Relaxed structures: SrCa8Bi6

Films of SrCa8Bi6 were cut with (0001), (11-20) or (10-11) faces. Each has the bulk's composition, and bare surfaces. Indices refer to the conventional cell of the ordered crystal (R-3). On the hexagonal axes of the simpler crystal in which Ca and Sr aren't told apart, (0001) is of the type {0001} and (11-20) is of the type {10-10}. The in-plane lattice was held at the bulk's, and all atoms relaxed.

The (0001) surface of SrCa8Bi6 (R-3), 14.5 Å film, relaxed in PBEsol:
30
Lattice="9.1337 0 0 -4.5668 7.91 0 0 0 25.0542" pbc="T T F"
Ca 3.048 0.002 6.88
Ca 7.608 2.638 6.88
Ca 3.045 5.27 6.88
Bi 1.491 2.635 7.423
Bi -3.03 5.301 7.423
Bi 1.539 7.884 7.423
Ca 0 0 9.004
Sr 4.567 2.637 9.006
Ca 0 5.273 9.009
Bi -1.482 2.64 10.518
Bi 3.021 5.307 10.518
Bi -1.539 7.873 10.518
Ca 6.088 0.012 11.291
Ca 1.533 2.631 11.291
Ca 6.079 5.266 11.291
Ca -1.512 2.644 13.763
Ca 3.034 5.279 13.763
Ca -1.521 7.898 13.763
Bi 6.106 0.037 14.536
Bi 1.546 2.603 14.536
Bi 6.048 5.27 14.536
Ca 4.567 2.637 16.046
Sr 0 5.273 16.049
Ca 0 0 16.05
Bi 3.027 0.026 17.631
Bi 7.597 2.609 17.631
Bi 3.076 5.275 17.631
Ca 1.522 2.64 18.174
Ca -3.041 5.272 18.174
Ca 1.519 7.908 18.174

The (10-11) surface of SrCa8Bi6 (R-3), 14.8 Å film, relaxed in PBEsol:
30
Lattice="8.9359 0.0191 0 -4.2848 7.8416 0 0 0 26.9933" pbc="T T F"
Ca 0.235 6.42 6.49
Bi -1.097 3.753 6.735
Ca 7.218 0.935 7.824
Bi 2.905 5.602 7.822
Ca 1.701 2.677 7.894
Ca 5.368 3.915 8.694
Bi 4.192 0.856 8.802
Sr -0.045 5.247 9.844
Bi -0.227 1.81 10.463
Ca 3.553 6.68 10.729
Ca 2.411 0.312 11.378
Bi 6.115 5.107 11.709
Ca 5.895 1.869 12.23
Bi 1.223 6.379 12.843
Ca 0.418 3.31 13.102
Ca 3.9 4.747 13.892
Bi 3.096 1.679 14.15
Ca -1.577 6.188 14.763
Bi 7.139 2.97 15.284
Ca 1.908 7.745 15.615
Ca 0.765 1.378 16.264
Bi 4.545 6.248 16.531
Sr 4.364 2.81 17.15
Bi 0.127 7.201 18.191
Ca -1.049 4.142 18.3
Ca 2.618 5.38 19.1
Bi 1.414 2.455 19.171
Ca -2.899 7.123 19.17
Bi 5.415 4.305 20.259
Ca 4.083 1.637 20.504
